Relaxed structures: La3Ag4Sn4

In La3Ag4Sn4, a fraction x of the Ag atoms was replaced by Au. Every composition used one cell of 11 atoms with 4 of these sites, and the atoms and the lattice relaxed.

La3Ag4Sn4 (Immm), relaxed in PBEsol:
{"group": "Immm", "cell": {"a": 4.698, "b": 7.327, "c": 15.583}, "sites": [["Ag", "8l", 0, 0.3081, 0.3314], ["La", "2a", 0, 0, 0], ["La", "4j", 0, 0.5, 0.131], ["Sn", "4h", 0, 0.1937, 0.5], ["Sn", "4i", 0, 0, 0.2165]]}
